Relaxed structures: Sr2TlInBr6

In Sr2TlInBr6, a fraction x of the Br atoms was replaced by Cl. Every composition used one cell of 10 atoms with 6 of these sites, and the atoms and the lattice relaxed.

Sr2TlInBr6 (R3), relaxed in PBEsol (our DFT code):
{"group": "R3", "cell": {"a": 8.009, "c": 20.278}, "sites": [["Br", "9b", 0.065, 0.7088, 0.7812], ["Br", "9b", 0.0671, 0.3592, 0.2798], ["In", "3a", 0, 0, 0.502], ["Sr", "3a", 0, 0, 0.2099], ["Sr", "3a", 0, 0, 0.7104], ["Tl", "3a", 0, 0, 0.0006]]}

Sr2TlInBr6 (R3), relaxed in vdW-DF-cx (SIESTA):
{"group": "R3", "cell": {"a": 8.179, "c": 19.59}, "sites": [["Br", "9b", 0.0276, 0.6247, 0.5511], ["Br", "9b", 0.0308, 0.4042, 0.0527], ["In", "3a", 0, 0, 0.5064], ["Sr", "3a", 0, 0, 0.2848], ["Sr", "3a", 0, 0, 0.7847], ["Tl", "3a", 0, 0, 0.007]]}

Sr2TlInBr5Cl (P1), relaxed in PBEsol (our DFT code):
10
Lattice="3.8603 2.3718 6.6564 -4.0255 2.3006 6.7773 -0.1442 -4.6049 6.694" pbc="T T T"
Sr -0.161 0.01 5.78
Tl 3.824 2.357 6.648
Br -0.957 2.182 7.747
Br -1.485 -1.813 7.835
Br 2.141 -0.231 7.773
In -0.108 0.09 10.038
Br 1.421 -2.631 10.998
Cl 1.233 2.874 11.131
Br -3.209 -0.176 11.2
Sr -0.198 0.006 15.95

Sr2TlInBr5Cl (P1), relaxed in vdW-DF-cx (SIESTA):
10
Lattice="3.8796 2.3961 6.3878 -4.1705 2.3472 6.5685 -0.1871 -4.7067 6.4684" pbc="T T T"
Tl -0.033 -0.014 0.129
Sr -0.213 -0.008 5.483
Br -1.58 -1.839 7.534
Br 2.085 -0.208 7.508
Br -1.023 2.17 7.453
In -0.174 0.096 9.867
Br 1.393 -2.735 10.538
Cl 1.12 2.927 10.704
Br -3.337 -0.224 10.848
Sr -0.337 -0.005 15.291

Sr2TlInBr2Cl4 (P1), relaxed in PBEsol (our DFT code):
10
Lattice="4.083 2.0114 6.6075 -3.8044 2.1965 6.3825 0.2997 -4.5303 6.6037" pbc="T T T"
Sr 0.166 -0.06 5.66
Tl 0.369 -4.429 6.641
Cl -1.199 -1.82 7.488
Br 2.49 -0.548 7.565
Cl -0.706 1.821 7.659
In 0.207 -0.258 9.796
Cl -2.808 -0.193 10.648
Br 1.733 2.473 10.724
Cl 2.158 -2.666 11.05
Sr 0.431 -0.267 15.469

Sr2TlInBr2Cl4 (P1), relaxed in vdW-DF-cx (SIESTA) (doubtful: it relaxed to a cell whose proportions differ from the given one's by over 8%):
10
Lattice="4.3343 2.0275 6.364 -3.6388 2.1034 5.9321 0.4133 -4.7615 6.3607" pbc="T T T"
Sr 0.343 -0.119 5.298
Tl 0.448 -4.664 6.578
Cl -0.974 -1.927 7.104
Br 2.766 -0.754 7.077
Cl -0.609 1.7 7.357
In 0.446 -0.397 9.516
Cl -2.59 -0.501 10.039
Br 2.202 2.414 10.008
Cl 2.415 -2.74 10.735
Sr 0.837 -0.543 14.629

Sr2TlInBrCl5 (P1), relaxed in PBEsol (our DFT code):
10
Lattice="3.9323 2.092 6.4962 -3.8235 2.1993 6.3962 0.1472 -4.5202 6.5235" pbc="T T T"
Sr 0.007 -0.049 5.555
Tl 0.196 -4.438 6.56
Cl -1.277 -1.788 7.48
Br 2.337 -0.466 7.482
Cl -0.769 1.882 7.551
In 0.106 -0.141 9.725
Cl -2.939 -0.203 10.625
Cl 1.519 2.599 10.671
Cl 1.867 -2.676 10.826
Sr 0.225 -0.245 15.365

Sr2TlInBrCl5 (P1), relaxed in vdW-DF-cx (SIESTA):
10
Lattice="4.0502 2.1037 6.3114 -3.8264 2.1985 6.1504 0.1936 -4.6452 6.3447" pbc="T T T"
Sr 0.059 -0.078 5.303
Tl 0.247 -4.55 6.508
Cl -1.219 -1.846 7.212
Br 2.431 -0.535 7.206
Cl -0.761 1.825 7.332
In 0.184 -0.193 9.584
Cl -2.9 -0.312 10.238
Cl 1.655 2.61 10.263
Cl 1.984 -2.725 10.541
Sr 0.345 -0.349 14.796

Sr2TlInCl6 (R3), relaxed in PBEsol (our DFT code):
{"group": "R3", "cell": {"a": 7.673, "c": 19.228}, "sites": [["Cl", "9b", 0.024, 0.6152, 0.5514], ["Cl", "9b", 0.0279, 0.4104, 0.0531], ["In", "3a", 0, 0, 0.5011], ["Sr", "3a", 0, 0, 0.288], ["Sr", "3a", 0, 0, 0.7885], ["Tl", "3a", 0, 0, 0.0029]]}

Sr2TlInCl6 (R3), relaxed in vdW-DF-cx (SIESTA):
{"group": "R3", "cell": {"a": 7.806, "c": 18.678}, "sites": [["Cl", "9b", 0.0274, 0.6173, 0.5501], ["Cl", "9b", 0.0316, 0.4115, 0.0523], ["In", "3a", 0, 0, 0.5089], ["Sr", "3a", 0, 0, 0.2839], ["Sr", "3a", 0, 0, 0.7839], ["Tl", "3a", 0, 0, 0.01]]}
